Relaxed structures: NaLiNb2O6

One point defect at a time was put into NaLiNb2O6: Li vacancy; Na-on-Li antisite; Nb-on-Na antisite. The perfect cell has 40 atoms. Its lattice was held, and the atoms relaxed.

NaLiNb2O6 (R3), relaxed in r2SCAN:
{"group": "R3", "cell": {"a": 5.338, "c": 13.874}, "sites": [["Li", "3a", 0, 0, 0.2868], ["Na", "3a", 0, 0, 0.7653], ["Nb", "3a", 0, 0, 0.5023], ["Nb", "3a", 0, 0, 0.9989], ["O", "9b", 0.0595, 0.7231, 0.5662], ["O", "9b", 0.09, 0.3434, 0.0639]]}

A neutral Li vacancy in NaLiNb2O6 (R3), 40-atom cell, spin-polarized, relaxed in r2SCAN:
{"group": "R3", "cell": {"a": 10.675, "c": 13.874}, "sites": [["Li", "9b", 0.0019, 0.5003, 0.2863], ["Na", "3a", 0, 0, 0.7619], ["Na", "9b", 0, 0.4999, 0.7638], ["Nb", "3a", 0, 0, 0.5015], ["Nb", "3a", 0, 0, 0.9987], ["Nb", "9b", 0.0015, 0.5, 0.501], ["Nb", "9b", 0.0031, 0.5016, 0.9974], ["O", "9b", 0.0004, 0.6983, 0.2341], ["O", "9b", 0.0052, 0.2118, 0.231], ["O", "9b", 0.0053, 0.2921, 0.7299], ["O", "9b", 0.0054, 0.7927, 0.7299], ["O", "9b", 0.0284, 0.163, 0.8992], ["O", "9b", 0.0446, 0.8784, 0.4035], ["O", "9b", 0.1663, 0.0297, 0.5687], ["O", "9b", 0.1722, 0.1258, 0.064]]}

A neutral Na-on-Li antisite in NaLiNb2O6 (R3), 40-atom cell, relaxed in r2SCAN:
{"group": "R3", "cell": {"a": 10.675, "c": 13.874}, "sites": [["Li", "9b", 0.0008, 0.4988, 0.2872], ["Na", "3a", 0, 0, 0.2651], ["Na", "3a", 0, 0, 0.7654], ["Na", "9b", 0.1667, 0.3346, 0.0986], ["Nb", "3a", 0, 0, 0.0011], ["Nb", "3a", 0, 0, 0.5012], ["Nb", "9b", 0.005, 0.5017, 0.5023], ["Nb", "9b", 0.1675, 0.8324, 0.3321], ["O", "9b", 0.0037, 0.209, 0.2316], ["O", "9b", 0.0058, 0.2924, 0.7302], ["O", "9b", 0.0066, 0.7961, 0.7308], ["O", "9b", 0.0251, 0.162, 0.901], ["O", "9b", 0.0306, 0.6674, 0.9012], ["O", "9b", 0.0428, 0.8779, 0.3983], ["O", "9b", 0.1669, 0.0302, 0.5666], ["O", "9b", 0.1705, 0.1264, 0.0674]]}

A neutral Nb-on-Na antisite in NaLiNb2O6 (R3), 40-atom cell, relaxed in r2SCAN:
{"group": "R3", "cell": {"a": 10.675, "c": 13.874}, "sites": [["Li", "3a", 0, 0, 0.288], ["Li", "9b", 0.0052, 0.4979, 0.2764], ["Na", "9b", 0.1682, 0.3409, 0.094], ["Nb", "3a", 0, 0, 0.497], ["Nb", "3a", 0, 0, 0.8057], ["Nb", "3a", 0, 0, 0.9912], ["Nb", "9b", 0.1632, 0.3358, 0.327], ["Nb", "9b", 0.1697, 0.8232, 0.8275], ["O", "9b", 0.0006, 0.6938, 0.2384], ["O", "9b", 0.0013, 0.1975, 0.2362], ["O", "9b", 0.0112, 0.2986, 0.7294], ["O", "9b", 0.0212, 0.166, 0.8964], ["O", "9b", 0.0454, 0.8784, 0.3997], ["O", "9b", 0.1575, 0.6693, 0.4073], ["O", "9b", 0.1694, 0.0317, 0.5657], ["O", "9b", 0.1746, 0.1359, 0.066]]}
